Relaxed structures: Pt4AgCu5

In Pt4AgCu5, a fraction x of the Cu atoms was replaced by Ti. Every composition used one cell of 10 atoms with 5 of these sites, and the atoms and the lattice relaxed.

Pt4AgCu5 (Pmmm), relaxed in PBEsol:
{"group": "Pmmm", "cell": {"a": 2.745, "b": 3.542, "c": 13.794}, "sites": [["Ag", "1c", 0, 0, 0.5], ["Cu", "1f", 0.5, 0.5, 0], ["Cu", "2t", 0.5, 0.5, 0.1979], ["Cu", "2t", 0.5, 0.5, 0.3932], ["Pt", "2q", 0, 0, 0.0987], ["Pt", "2q", 0, 0, 0.2975]]}

Pt4AgCu5 (Pmmm), relaxed in HSE06:
{"group": "Pmmm", "cell": {"a": 2.762, "b": 3.617, "c": 13.888}, "sites": [["Ag", "1c", 0, 0, 0.5], ["Cu", "1f", 0.5, 0.5, 0], ["Cu", "2t", 0.5, 0.5, 0.1966], ["Cu", "2t", 0.5, 0.5, 0.3901], ["Pt", "2q", 0, 0, 0.0979], ["Pt", "2q", 0, 0, 0.2962]]}

Pt4AgCu5 (Pmmm), relaxed in HISS:
{"group": "Pmmm", "cell": {"a": 2.751, "b": 3.637, "c": 13.818}, "sites": [["Ag", "1c", 0, 0, 0.5], ["Cu", "1f", 0.5, 0.5, 0], ["Cu", "2t", 0.5, 0.5, 0.1961], ["Cu", "2t", 0.5, 0.5, 0.3894], ["Pt", "2q", 0, 0, 0.0976], ["Pt", "2q", 0, 0, 0.2955]]}

Pt4AgTiCu4 (Pmmm), relaxed in PBEsol:
{"group": "Pmmm", "cell": {"a": 2.784, "b": 3.585, "c": 13.773}, "sites": [["Ag", "1c", 0, 0, 0.5], ["Cu", "2t", 0.5, 0.5, 0.2044], ["Cu", "2t", 0.5, 0.5, 0.3954], ["Pt", "2q", 0, 0, 0.1025], ["Pt", "2q", 0, 0, 0.2998], ["Ti", "1f", 0.5, 0.5, 0]]}

Pt4AgTiCu4 (Pmmm), relaxed in HSE06:
{"group": "Pmmm", "cell": {"a": 2.903, "b": 3.476, "c": 14.025}, "sites": [["Ag", "1c", 0, 0, 0.5], ["Cu", "2t", 0.5, 0.5, 0.2031], ["Cu", "2t", 0.5, 0.5, 0.3931], ["Pt", "2q", 0, 0, 0.1001], ["Pt", "2q", 0, 0, 0.2979], ["Ti", "1f", 0.5, 0.5, 0]]}

Pt4AgTi3Cu2 (Pmmm), relaxed in PBEsol:
{"group": "Pmmm", "cell": {"a": 2.788, "b": 3.679, "c": 14.169}, "sites": [["Ag", "1c", 0, 0, 0.5], ["Cu", "2t", 0.5, 0.5, 0.1937], ["Pt", "2q", 0, 0, 0.0992], ["Pt", "2q", 0, 0, 0.2914], ["Ti", "1f", 0.5, 0.5, 0], ["Ti", "2t", 0.5, 0.5, 0.3847]]}

Pt4AgTi4Cu (Pmm2), relaxed in PBEsol:
{"group": "Pmm2", "cell": {"a": 2.769, "b": 3.806, "c": 14.13}, "sites": [["Ag", "1a", 0, 0, 0.4967], ["Cu", "1d", 0.5, 0.5, 0.1971], ["Pt", "1a", 0, 0, 0.1026], ["Pt", "1a", 0, 0, 0.2937], ["Pt", "1a", 0, 0, 0.7029], ["Pt", "1a", 0, 0, 0.9042], ["Ti", "1d", 0.5, 0.5, 0.008], ["Ti", "1d", 0.5, 0.5, 0.3847], ["Ti", "1d", 0.5, 0.5, 0.6062], ["Ti", "1d", 0.5, 0.5, 0.8039]]}

Pt4AgTi4Cu (Pmm2), relaxed in HSE06:
{"group": "Pmm2", "cell": {"a": 2.772, "b": 3.772, "c": 14.544}, "sites": [["Ag", "1a", 0, 0, 0.4953], ["Cu", "1d", 0.5, 0.5, 0.1959], ["Pt", "1a", 0, 0, 0.1018], ["Pt", "1a", 0, 0, 0.2916], ["Pt", "1a", 0, 0, 0.7057], ["Pt", "1a", 0, 0, 0.9059], ["Ti", "1d", 0.5, 0.5, 0.0091], ["Ti", "1d", 0.5, 0.5, 0.3818], ["Ti", "1d", 0.5, 0.5, 0.6072], ["Ti", "1d", 0.5, 0.5, 0.8055]]}

Pt4AgTi5 (Pmmm), relaxed in PBEsol:
{"group": "Pmmm", "cell": {"a": 2.783, "b": 3.913, "c": 13.949}, "sites": [["Ag", "1c", 0, 0, 0.5], ["Pt", "2q", 0, 0, 0.0991], ["Pt", "2q", 0, 0, 0.2989], ["Ti", "1f", 0.5, 0.5, 0], ["Ti", "2t", 0.5, 0.5, 0.1962], ["Ti", "2t", 0.5, 0.5, 0.3922]]}

Pt4AgTi5 (Pmmm), relaxed in HSE06:
{"group": "Pmmm", "cell": {"a": 2.824, "b": 3.949, "c": 13.867}, "sites": [["Ag", "1c", 0, 0, 0.5], ["Pt", "2q", 0, 0, 0.0987], ["Pt", "2q", 0, 0, 0.298], ["Ti", "1f", 0.5, 0.5, 0], ["Ti", "2t", 0.5, 0.5, 0.1911], ["Ti", "2t", 0.5, 0.5, 0.3881]]}

Pt4AgTi5 (Pmmm), relaxed in HISS:
{"group": "Pmmm", "cell": {"a": 2.823, "b": 3.947, "c": 13.784}, "sites": [["Ag", "1c", 0, 0, 0.5], ["Pt", "2q", 0, 0, 0.0988], ["Pt", "2q", 0, 0, 0.298], ["Ti", "1f", 0.5, 0.5, 0], ["Ti", "2t", 0.5, 0.5, 0.1903], ["Ti", "2t", 0.5, 0.5, 0.387]]}
